Relaxed structures: LaScSi2O7

One point defect at a time was put into LaScSi2O7: O vacancy (site 2 of 4); Si vacancy; La interstitial. The perfect cell has 33 atoms. Its lattice was held, and the atoms relaxed.

LaScSi2O7 (C2), relaxed in r2SCAN (VASP):
{"group": "C2", "cell": {"a": 6.942, "b": 8.808, "c": 4.676, "beta": 100.27}, "sites": [["La", "2a", 0, 0.9847, 0], ["O", "2b", 0, 0.7574, 0.5], ["O", "4c", 0.1293, 0.1966, 0.278], ["O", "4c", 0.1948, 0.5431, 0.2394], ["O", "4c", 0.2303, 0.3398, 0.7823], ["Sc", "2a", 0, 0.3835, 0], ["Si", "4c", 0.2147, 0.7017, 0.4213]]}

A neutral O vacancy (site 2 of 4) in LaScSi2O7 (C2), 33-atom cell, relaxed in r2SCAN (VASP):
{"group": "C2", "cell": {"a": 12.601, "b": 8.808, "c": 7.647, "beta": 96.11}, "sites": [["La", "2a", 0, 0.0119, 0], ["La", "4c", 0.1754, 0.5106, 0.6732], ["O", "4c", 0.0131, 0.455, 0.2082], ["O", "4c", 0.02, 0.1591, 0.7474], ["O", "4c", 0.0415, 0.8038, 0.1919], ["O", "4c", 0.1183, 0.3037, 0.4871], ["O", "4c", 0.1478, 0.9618, 0.4625], ["O", "4c", 0.1489, 0.6606, 0.9185], ["O", "4c", 0.1646, 0.2389, 0.1659], ["O", "4c", 0.1727, 0.6668, 0.4297], ["O", "4c", 0.1855, 0.9574, 0.877], ["O", "4c", 0.219, 0.2978, 0.8467], ["Sc", "2a", 0, 0.616, 0], ["Sc", "4c", 0.1711, 0.119, 0.667], ["Si", "4c", 0.0668, 0.2968, 0.2841], ["Si", "4c", 0.0823, 0.8042, 0.4029], ["Si", "4c", 0.2365, 0.7966, 0.9475]]}

A neutral O vacancy (site 2 of 4) in LaScSi2O7 (C2), 33-atom cell, relaxed in PBE (Quantum ESPRESSO):
{"group": "C2", "cell": {"a": 12.7, "b": 8.879, "c": 7.664, "beta": 95.92}, "sites": [["La", "2a", 0, 0.0096, 0], ["La", "4c", 0.1756, 0.5088, 0.6729], ["O", "4c", 0.0132, 0.4554, 0.2072], ["O", "4c", 0.0204, 0.1596, 0.7496], ["O", "4c", 0.0423, 0.8043, 0.1924], ["O", "4c", 0.1174, 0.3036, 0.4876], ["O", "4c", 0.148, 0.6606, 0.9165], ["O", "4c", 0.1483, 0.9625, 0.4646], ["O", "4c", 0.1651, 0.2391, 0.1663], ["O", "4c", 0.1727, 0.6672, 0.4329], ["O", "4c", 0.1848, 0.9576, 0.8766], ["O", "4c", 0.22, 0.2972, 0.8463], ["Sc", "2a", 0, 0.6155, 0], ["Sc", "4c", 0.1703, 0.1193, 0.6674], ["Si", "4c", 0.0665, 0.2972, 0.2833], ["Si", "4c", 0.0826, 0.8048, 0.4046], ["Si", "4c", 0.2355, 0.7965, 0.9467]]}

A neutral Si vacancy in LaScSi2O7 (C2), 33-atom cell, spin-polarized, relaxed in r2SCAN (VASP):
32
Lattice="-6.0243 0 -4.7099 -4.3865 -4.4042 4.5224 -4.3865 4.4042 4.5224" pbc="T T T"
La -6.134 0.027 -4.467
O -7.677 1.707 -1.391
O -8.629 -1.492 -1.164
O -4.792 0.052 -1.142
Sc -3.491 -1.067 -0.19
La -6.827 -0.225 -0.052
O -9.363 0.344 0.836
O -8.91 2.942 0.844
O -5.082 -1.525 0.907
O -2.362 0.356 1.09
O -6.273 1.872 1.081
Si -5.861 -2.615 1.843
Si -9.376 1.673 1.764
Si -2.342 1.789 1.873
O -3.88 2.399 1.954
O -7.207 -1.738 2.193
O -9.497 -2.271 2.332
O -10.897 2.073 2.261
Si -12.499 1.654 2.439
Si -5.412 1.948 2.445
O -9.796 -1.276 3.071
O -8.407 1.566 3.063
O -4.97 -2.758 3.21
O -5.426 0.512 3.222
O -12.667 0.318 3.363
O -5.894 3.095 3.487
Sc -4.38 -0.833 4.238
La -7.783 -0.296 4.305
Sc -11.541 -1.02 4.469
O -5.938 -1.524 5.441
O -10.383 0.402 5.488
O -7.111 1.513 5.674

A neutral Si vacancy in LaScSi2O7 (C2), 33-atom cell, spin-polarized, relaxed in PBE (Quantum ESPRESSO):
32
Lattice="-6.0312 0 -4.7281 -4.4124 -4.4397 4.5665 -4.4124 4.4397 4.5665" pbc="T T T"
La -6.157 0.01 -4.551
O -7.7 1.738 -1.382
O -8.656 -1.51 -1.14
O -4.773 0.044 -1.095
Sc -3.513 -1.086 -0.181
La -6.816 -0.216 -0.081
O -5.112 -1.564 0.903
O -9.408 0.354 0.861
O -8.962 2.975 0.888
O -2.338 0.356 1.099
O -6.307 1.872 1.096
Si -9.416 1.684 1.804
Si -5.91 -2.628 1.866
Si -2.338 1.804 1.878
O -3.895 2.412 1.947
O -7.236 -1.699 2.218
O -10.938 2.079 2.337
O -9.514 -2.234 2.409
Si -12.548 1.655 2.508
Si -5.428 1.945 2.461
O -8.434 1.569 3.106
O -5.009 -2.772 3.239
O -9.831 -1.265 3.154
O -5.423 0.502 3.25
O -12.727 0.313 3.439
O -5.926 3.09 3.515
Sc -4.389 -0.836 4.289
La -7.779 -0.281 4.343
Sc -11.616 -1.026 4.564
O -5.963 -1.528 5.483
O -10.508 0.407 5.583
O -7.146 1.499 5.748

A neutral La interstitial in LaScSi2O7 (C2), 33-atom cell, spin-polarized, relaxed in PBE (Quantum ESPRESSO):
34
Lattice="-6.0312 0 -4.7281 -4.4124 -4.4397 4.5665 -4.4124 4.4397 4.5665" pbc="T T T"
O -4.434 0.103 -1.499
O -7.657 1.586 -1.459
O -8.732 -1.345 -1.034
La -6.753 -0.18 -0.292
Sc -3.356 -1.085 -0.054
Sc -10.488 -0.996 -0.028
O -9.235 2.671 0.729
O -2.21 0.34 0.913
O -5.115 -1.266 1.07
La -7.132 3.707 1.142
O -9.928 -2.638 1.254
O -6.47 1.356 1.366
O -9.692 0.203 1.492
O -7.298 -2.484 1.763
Si -2.434 1.628 1.861
Si -5.626 -2.483 1.991
Si -9.55 1.733 2.004
O -4.012 1.905 2.159
Si -8.803 -2.85 2.409
Si -12.555 1.882 2.608
O -10.966 2.358 2.598
Sc -11 -1.007 2.742
Si -5.522 1.55 2.663
O -8.488 1.839 3.227
O -12.6 0.414 3.347
O -6.016 2.942 3.378
O -5.32 -2.407 3.554
O -9.202 -1.823 3.6
O -5.614 0.341 3.704
La -7.936 -0.097 4.524
O -6.34 -1.38 5.784
O -7.086 1.837 5.834
O -9.493 0.469 6.187
La -8.808 -0.069 8.913
